Crystal record: In2GaAlSbAs2P (Cm)

In2GaAlSbAs2P was derived from In2GaAlAs4 (Cm; itself made from InAs by substitution) by replacing 25% of the As by P in an ordered pattern, then replacing 33.3% of the As by Sb in an ordered pattern.

How was it computed?
Structure relaxed by r2SCAN in our DFT code. Relaxed separately: the hybrid HSE06 (our DFT code).

Computing times, on virtual CPUs of a shared AMD EPYC server
Method | k-points | One run
r2SCAN (our DFT code) | 6×6×4 | 92 s on 1 CPU
r2SCAN (VASP) | 6×6×4 | not given
r2SCAN+D3(BJ) (our DFT code) | 6×6×4 | 67 s on 1 CPU
rMS-RPBEl (VASP) | 6×6×4 | not given
B3PW91 (VASP) | 4×4×2 | not given
HSE06 (our DFT code) | 4×4×2 | 96 s on 1 CPU
One run is the wall time to compute the 8-atom cell from scratch, at fixed geometry with those k-points, plus any analysis of its bands, orbitals and charges, which differs between methods. Semilocal runs correct the energies, forces and stresses of HSE06 (our DFT code) for a coarse k-mesh, and a single run's time leaves them out.

Spin-orbit coupling is left out of the properties listed below, though the crystal holds Sb. The formation energy's elemental references include orthorhombic P. The HSE06 k-mesh is coarse, which can put its gap about 0.05 eV off.

What does the calculation predict?
Property | r2SCAN | HSE06
Band gap (eV) | 0.33 | 0.67
Formation energy (eV/atom) | −0.372 | −0.362
Volume per atom (Å³) | 26.40 | 26.41

In r2SCAN the gap is direct; the valence edge is mainly Sb p and As p. Local-orbital vdW-DF in the program SIESTA disagrees on the volume per atom, giving 29.11 Å³. All-electron WC in the program FLEUR disagrees on the band gap, giving 0.00 eV. The tight-binding model GFN1-xTB has no result, as it failed a test of convergence.

What is known of its stability?
At 0 K, r2SCAN finds no imaginary vibration at the zone centre. Its r2SCAN energy of mixing from In2GaAlAs3P and In2GaAlSb3P in the Cm structure is +22 meV/atom.

Where are the atoms?
{"space_group": "Cm (No. 8)", "abc_angstrom": [13.903, 4.221, 7.301], "angles": [90, 99.61, 90], "sites": [["Al", "2a", 0.6812, 0, 0.54], ["Ga", "2a", 0.9389, 0, 0.3099], ["P", "2a", 0.9975, 0, 0.0188], ["Sb", "2a", 0.2425, 0, 0.7364], ["As", "2a", 0.5012, 0, 0.4811], ["As", "2a", 0.7582, 0, 0.2642], ["In", "2a", 0.4466, 0, 0.8191], ["In", "2a", 0.1838, 0, 0.0807]]}